Relaxed structures: In2Ga6As5N3

In In2Ga6As5N3, a fraction x of the Ga atoms was replaced by Al. Every composition used one cell of 16 atoms with 6 of these sites, and the atoms and the lattice relaxed.

In2Ga6As5N3 (Pm), relaxed in r2SCAN:
{"group": "Pm", "cell": {"a": 6.274, "b": 3.726, "c": 12.958, "beta": 90.16}, "sites": [["As", "1a", 0.1283, 0, 0.0455], ["As", "1a", 0.147, 0, 0.5304], ["As", "1a", 0.6367, 0, 0.1895], ["As", "1b", 0.1387, 0.5, 0.8028], ["As", "1b", 0.6415, 0.5, 0.4743], ["Ga", "1a", 0.0209, 0, 0.226], ["Ga", "1a", 0.5206, 0, 0.5783], ["Ga", "1a", 0.5254, 0, 0.007], ["Ga", "1b", 0.0191, 0.5, 0.4337], ["Ga", "1b", 0.5332, 0.5, 0.7957], ["Ga", "1b", 0.9469, 0.5, 0.9633], ["In", "1a", 0.9524, 0, 0.7039], ["In", "1b", 0.4502, 0.5, 0.2931], ["N", "1a", 0.6064, 0, 0.7253], ["N", "1b", 0.1019, 0.5, 0.2895], ["N", "1b", 0.6309, 0.5, 0.9417]]}

In2Ga6As5N3 (Pm), relaxed in PBEsol:
{"group": "Pm", "cell": {"a": 6.264, "b": 3.7, "c": 12.965, "beta": 90.12}, "sites": [["As", "1a", 0.128, 0, 0.0461], ["As", "1a", 0.148, 0, 0.5313], ["As", "1a", 0.6378, 0, 0.1874], ["As", "1b", 0.1395, 0.5, 0.8048], ["As", "1b", 0.6417, 0.5, 0.4739], ["Ga", "1a", 0.0223, 0, 0.2269], ["Ga", "1a", 0.5216, 0, 0.579], ["Ga", "1a", 0.5236, 0, 0.005], ["Ga", "1b", 0.0194, 0.5, 0.4332], ["Ga", "1b", 0.535, 0.5, 0.7949], ["Ga", "1b", 0.9429, 0.5, 0.9645], ["In", "1a", 0.9521, 0, 0.7038], ["In", "1b", 0.4504, 0.5, 0.2927], ["N", "1a", 0.6065, 0, 0.7257], ["N", "1b", 0.1025, 0.5, 0.2894], ["N", "1b", 0.6286, 0.5, 0.9413]]}

In2Al2Ga4As5N3 (Pm), relaxed in PBEsol:
{"group": "Pm", "cell": {"a": 6.259, "b": 3.7, "c": 12.923, "beta": 90.01}, "sites": [["Al", "1b", 0.0244, 0.5, 0.5695], ["Al", "1b", 0.9331, 0.5, 0.0355], ["As", "1a", 0.1258, 0, 0.9548], ["As", "1a", 0.1482, 0, 0.4692], ["As", "1a", 0.6394, 0, 0.812], ["As", "1b", 0.1384, 0.5, 0.1938], ["As", "1b", 0.6461, 0.5, 0.5259], ["Ga", "1a", 0.0254, 0, 0.7733], ["Ga", "1a", 0.5202, 0, 0.4216], ["Ga", "1a", 0.5212, 0, 0.9946], ["Ga", "1b", 0.533, 0.5, 0.2054], ["In", "1a", 0.9523, 0, 0.2961], ["In", "1b", 0.4521, 0.5, 0.706], ["N", "1a", 0.606, 0, 0.2746], ["N", "1b", 0.1033, 0.5, 0.7087], ["N", "1b", 0.631, 0.5, 0.059]]}

In2Al4Ga2As5N3 (Pm), relaxed in PBEsol:
{"group": "Pm", "cell": {"a": 6.252, "b": 3.675, "c": 12.9, "beta": 90.07}, "sites": [["Al", "1a", 0.5251, 0, 0.5813], ["Al", "1a", 0.5277, 0, 0.0018], ["Al", "1b", 0.022, 0.5, 0.4311], ["Al", "1b", 0.9321, 0.5, 0.9663], ["As", "1a", 0.1297, 0, 0.0455], ["As", "1a", 0.1533, 0, 0.5304], ["As", "1a", 0.6369, 0, 0.186], ["As", "1b", 0.1364, 0.5, 0.8076], ["As", "1b", 0.6452, 0.5, 0.4741], ["Ga", "1a", 0.0219, 0, 0.2265], ["Ga", "1b", 0.5324, 0.5, 0.7938], ["In", "1a", 0.9542, 0, 0.7022], ["In", "1b", 0.4504, 0.5, 0.294], ["N", "1a", 0.605, 0, 0.724], ["N", "1b", 0.1015, 0.5, 0.2917], ["N", "1b", 0.6261, 0.5, 0.9436]]}

In2Al5GaAs5N3 (Pm), relaxed in PBEsol:
{"group": "Pm", "cell": {"a": 6.245, "b": 3.662, "c": 12.84, "beta": 90.02}, "sites": [["Al", "1a", 0.0293, 0, 0.7687], ["Al", "1a", 0.5234, 0, 0.4168], ["Al", "1b", 0.0198, 0.5, 0.5691], ["Al", "1b", 0.5424, 0.5, 0.2063], ["Al", "1b", 0.9317, 0.5, 0.0359], ["As", "1a", 0.1241, 0, 0.9526], ["As", "1a", 0.1516, 0, 0.4698], ["As", "1a", 0.6425, 0, 0.8139], ["As", "1b", 0.1428, 0.5, 0.1934], ["As", "1b", 0.6425, 0.5, 0.5253], ["Ga", "1a", 0.5173, 0, 0.9975], ["In", "1a", 0.9536, 0, 0.2963], ["In", "1b", 0.451, 0.5, 0.707], ["N", "1a", 0.6013, 0, 0.2729], ["N", "1b", 0.0961, 0.5, 0.7107], ["N", "1b", 0.6306, 0.5, 0.0637]]}

In2Al6As5N3 (Pm), relaxed in PBEsol:
{"group": "Pm", "cell": {"a": 6.232, "b": 3.649, "c": 12.822, "beta": 90.06}, "sites": [["Al", "1a", 0.0268, 0, 0.2304], ["Al", "1a", 0.5233, 0, 0.5838], ["Al", "1a", 0.5255, 0, 0.9997], ["Al", "1b", 0.0191, 0.5, 0.4305], ["Al", "1b", 0.5417, 0.5, 0.7941], ["Al", "1b", 0.9331, 0.5, 0.9654], ["As", "1a", 0.1291, 0, 0.0471], ["As", "1a", 0.1515, 0, 0.53], ["As", "1a", 0.6405, 0, 0.1848], ["As", "1b", 0.1416, 0.5, 0.8071], ["As", "1b", 0.6417, 0.5, 0.4748], ["In", "1a", 0.9543, 0, 0.7033], ["In", "1b", 0.4499, 0.5, 0.2925], ["N", "1a", 0.6008, 0, 0.7285], ["N", "1b", 0.0945, 0.5, 0.2888], ["N", "1b", 0.6265, 0.5, 0.9392]]}
